Relaxed structures: Nb2Ti3C5

Films of Nb2Ti3C5 with (100) faces were cut to different thicknesses. Each has the bulk's composition, and bare surfaces. Indices refer to the conventional cell of the ordered crystal (C2/m). On the cubic axes of the simpler crystal in which Ti and Nb aren't told apart, (100) is of the type {211}. The in-plane lattice was held at the bulk's, and all atoms relaxed.

Nb2Ti3C5 (C2/m), relaxed in r2SCAN+SOC:
{"group": "C2/m", "cell": {"a": 10.314, "b": 3.11, "c": 7.61, "beta": 119.63}, "sites": [["C", "2a", 0, 0, 0], ["C", "4i", 0.1017, 0.5, 0.4027], ["C", "4i", 0.1997, 0, 0.7944], ["Nb", "4i", 0.0971, 0.5, 0.897], ["Ti", "2c", 0, 0, 0.5], ["Ti", "4i", 0.204, 0, 0.3054]]}

The (100) surface of Nb2Ti3C5 (C2/m), 4.4 Å film, relaxed in r2SCAN:
10
Lattice="7.6103 0 0 0 3.1097 0 0 0 16.6125" pbc="T T F"
C 0.004 1.555 6.613
Ti 3.874 1.555 6.777
Nb 1.108 0 7.269
C 4.976 0 7.459
C 2.548 1.555 8.306
Ti 6.353 1.555 8.306
C 0.119 0 9.153
Nb 3.987 0 9.344
Ti 1.221 1.555 9.835
C 5.092 1.555 9.999

The (100) surface of Nb2Ti3C5 (C2/m), 4.4 Å film, relaxed in PBEsol:
10
Lattice="7.5528 0 0 0 3.0863 0 0 0 16.6125" pbc="T T F"
C 0 1.543 6.623
Ti 3.855 1.543 6.764
Nb 1.122 0 7.307
C 4.957 0 7.446
C 2.529 1.543 8.306
Ti 6.305 1.543 8.306
C 0.1 0 9.166
Nb 3.935 0 9.305
Ti 1.202 1.543 9.848
C 5.057 1.543 9.99

The (100) surface of Nb2Ti3C5 (C2/m), 4.4 Å film, relaxed in r2SCAN+SOC:
10
Lattice="7.6101 0 0 0 3.1096 0 0 0 16.6125" pbc="T T F"
C 0.004 1.555 6.613
Ti 3.874 1.555 6.777
Nb 1.109 0 7.269
C 4.976 0 7.459
C 2.548 1.555 8.306
Ti 6.353 1.555 8.306
C 0.119 0 9.154
Nb 3.986 0 9.344
Ti 1.221 1.555 9.835
C 5.091 1.555 9.999

The (100) surface of Nb2Ti3C5 (C2/m), 8.9 Å film, relaxed in r2SCAN+SOC:
20
Lattice="7.6101 0 0 0 3.1096 0 0 0 21.0616" pbc="T T F"
C 0.016 1.555 6.686
Ti 3.916 1.555 6.703
C 4.995 0 7.334
Nb 1.124 0 7.397
C 2.588 1.555 8.237
Ti 6.38 1.555 8.277
C 0.006 0 9.172
Nb 3.809 0 9.205
Ti 1.269 1.555 10.125
C 5.14 1.555 10.105
Ti 6.374 0 10.937
C 2.503 0 10.956
C 0.027 1.555 11.889
Nb 3.834 1.555 11.857
Ti 1.263 0 12.785
C 5.055 0 12.825
C 2.648 1.555 13.728
Nb 6.519 1.555 13.664
C 0.017 0 14.376
Ti 3.727 0 14.359

The (100) surface of Nb2Ti3C5 (C2/m), 13.3 Å film, relaxed in r2SCAN:
30
Lattice="7.6103 0 0 0 3.1097 0 0 0 25.5106" pbc="T T F"
C 0.011 1.555 6.663
Ti 3.89 1.555 6.692
C 4.977 0 7.324
Nb 1.126 0 7.36
C 2.584 1.555 8.238
Ti 6.372 1.555 8.236
C 0.002 0 9.148
Nb 3.807 0 9.21
Ti 1.27 1.555 10.081
C 5.13 1.555 10.08
Ti 6.385 0 10.895
C 2.504 0 10.963
C 0.036 1.555 11.841
Nb 3.803 1.555 11.918
Ti 1.29 0 12.755
C 5.096 0 12.755
Nb 6.388 1.555 13.593
C 2.544 1.555 13.67
C 0.077 0 14.548
Ti 3.806 0 14.616
Ti 1.311 1.555 15.43
C 5.061 1.555 15.431
Nb 6.384 0 16.3
C 2.579 0 16.362
Ti 3.819 1.555 17.275
C 7.607 1.555 17.273
Nb 1.454 0 18.151
C 5.214 0 18.187
C 2.57 1.555 18.848
Ti 6.301 1.555 18.819

The (100) surface of Nb2Ti3C5 (C2/m), 13.3 Å film, relaxed in PBEsol:
30
Lattice="7.5528 0 0 0 3.0863 0 0 0 25.5106" pbc="T T F"
Ti 3.877 1.543 6.724
C 7.547 1.543 6.697
Nb 1.126 0 7.411
C 4.964 0 7.362
C 2.558 1.543 8.259
Ti 6.318 1.543 8.291
C 0.004 0 9.181
Nb 3.782 0 9.23
Ti 1.261 1.543 10.098
C 5.092 1.543 10.101
Ti 6.337 0 10.925
C 2.483 0 10.973
C 0.039 1.543 11.849
Nb 3.774 1.543 11.911
Ti 1.281 0 12.755
C 5.057 0 12.755
Nb 6.34 1.543 13.6
C 2.522 1.543 13.662
C 0.078 0 14.537
Ti 3.777 0 14.586
Ti 1.301 1.543 15.413
C 5.022 1.543 15.409
C 2.557 0 16.33
Nb 6.333 0 16.281
Ti 3.796 1.543 17.22
C 0.004 1.543 17.252
Nb 1.436 0 18.099
C 5.15 0 18.148
C 2.567 1.543 18.814
Ti 6.237 1.543 18.787

The (100) surface of Nb2Ti3C5 (C2/m), 13.3 Å film, relaxed in r2SCAN+SOC:
30
Lattice="7.6101 0 0 0 3.1096 0 0 0 25.5106" pbc="T T F"
C 0.011 1.555 6.663
Ti 3.89 1.555 6.691
C 4.976 0 7.324
Nb 1.126 0 7.359
C 2.584 1.555 8.237
Ti 6.372 1.555 8.236
C 0.002 0 9.148
Nb 3.807 0 9.21
Ti 1.27 1.555 10.081
C 5.129 1.555 10.08
Ti 6.385 0 10.895
C 2.504 0 10.963
C 0.036 1.555 11.841
Nb 3.802 1.555 11.918
Ti 1.29 0 12.755
C 5.095 0 12.755
Nb 6.388 1.555 13.593
C 2.544 1.555 13.67
C 0.077 0 14.548
Ti 3.806 0 14.616
Ti 1.311 1.555 15.43
C 5.061 1.555 15.431
Nb 6.384 0 16.3
C 2.579 0 16.362
Ti 3.819 1.555 17.275
C 7.607 1.555 17.273
Nb 1.454 0 18.151
C 5.214 0 18.187
C 2.57 1.555 18.848
Ti 6.301 1.555 18.819

The (100) surface of Nb2Ti3C5 (C2/m), 17.8 Å film, relaxed in r2SCAN:
40
Lattice="7.6103 0 0 0 3.1097 0 0 0 29.9597" pbc="T T F"
C 0.009 1.555 6.647
Ti 3.899 1.555 6.677
Nb 1.125 0 7.344
C 4.983 0 7.306
C 2.585 1.555 8.214
Ti 6.375 1.555 8.225
C 0.004 0 9.129
Nb 3.808 0 9.196
Ti 1.273 1.555 10.067
C 5.132 1.555 10.062
C 2.502 0 10.94
Ti 6.384 0 10.888
C 0.033 1.555 11.826
Nb 3.811 1.555 11.888
Ti 1.283 0 12.717
C 5.1 0 12.739
Nb 6.383 1.555 13.598
C 2.549 1.555 13.654
C 0.064 0 14.526
Ti 3.806 0 14.575
Ti 1.322 1.555 15.384
C 5.064 1.555 15.434
C 2.579 0 16.306
Nb 6.355 0 16.362
C 0.029 1.555 17.221
Ti 3.845 1.555 17.243
Nb 1.317 0 18.071
C 5.095 0 18.134
C 2.626 1.555 19.02
Ti 6.355 1.555 19.071
Ti 3.856 0 19.893
C 7.606 0 19.897
Nb 1.321 1.555 20.764
C 5.125 1.555 20.831
C 2.544 0 21.745
Ti 6.363 0 21.734
Nb 4.004 1.555 22.616
C 0.145 1.555 22.654
Ti 1.23 0 23.283
C 5.119 0 23.313

The (100) surface of Nb2Ti3C5 (C2/m), 17.8 Å film, relaxed in PBEsol:
40
Lattice="7.5528 0 0 0 3.0863 0 0 0 29.9597" pbc="T T F"
Ti 3.882 1.543 6.727
C 7.547 1.543 6.696
Nb 1.123 0 7.418
C 4.97 0 7.362
C 2.557 1.543 8.253
Ti 6.318 1.543 8.299
C 0.004 0 9.18
Nb 3.781 0 9.233
Ti 1.261 1.543 10.104
C 5.096 1.543 10.1
Ti 6.333 0 10.933
C 2.48 0 10.97
C 0.035 1.543 11.851
Nb 3.781 1.543 11.896
Ti 1.275 0 12.737
C 5.059 0 12.756
Nb 6.335 1.543 13.615
C 2.528 1.543 13.664
C 0.067 0 14.534
Ti 3.778 0 14.565
Ti 1.311 1.543 15.394
C 5.022 1.543 15.425
C 2.562 0 16.296
Nb 6.308 0 16.345
C 0.031 1.543 17.204
Ti 3.814 1.543 17.223
Nb 1.309 0 18.063
C 5.055 0 18.108
C 2.609 1.543 18.99
Ti 6.309 1.543 19.027
Ti 3.829 0 19.856
C 7.547 0 19.86
Nb 1.309 1.543 20.727
C 5.085 1.543 20.779
C 2.533 0 21.706
Ti 6.325 0 21.661
Nb 3.967 1.543 22.542
C 0.12 1.543 22.598
Ti 1.207 0 23.233
C 5.095 0 23.264

The (100) surface of Nb2Ti3C5 (C2/m), 17.8 Å film, relaxed in r2SCAN+SOC:
40
Lattice="7.6101 0 0 0 3.1096 0 0 0 29.9597" pbc="T T F"
C 0.013 1.555 6.647
Ti 3.896 1.555 6.678
Nb 1.126 0 7.346
C 4.982 0 7.305
C 2.584 1.555 8.218
Ti 6.375 1.555 8.225
C 0.003 0 9.13
Nb 3.807 0 9.198
Ti 1.272 1.555 10.068
C 5.133 1.555 10.062
C 2.502 0 10.941
Ti 6.383 0 10.889
C 0.033 1.555 11.826
Nb 3.811 1.555 11.889
Ti 1.283 0 12.718
C 5.1 0 12.74
Nb 6.383 1.555 13.598
C 2.549 1.555 13.654
C 0.064 0 14.526
Ti 3.806 0 14.575
Ti 1.322 1.555 15.384
C 5.064 1.555 15.434
C 2.579 0 16.306
Nb 6.355 0 16.361
C 0.029 1.555 17.22
Ti 3.845 1.555 17.242
Nb 1.318 0 18.071
C 5.096 0 18.133
C 2.626 1.555 19.019
Ti 6.355 1.555 19.071
Ti 3.856 0 19.892
C 7.606 0 19.897
Nb 1.321 1.555 20.762
C 5.126 1.555 20.83
C 2.544 0 21.742
Ti 6.364 0 21.735
Nb 4.002 1.555 22.614
C 0.146 1.555 22.654
Ti 1.233 0 23.281
C 5.116 0 23.313
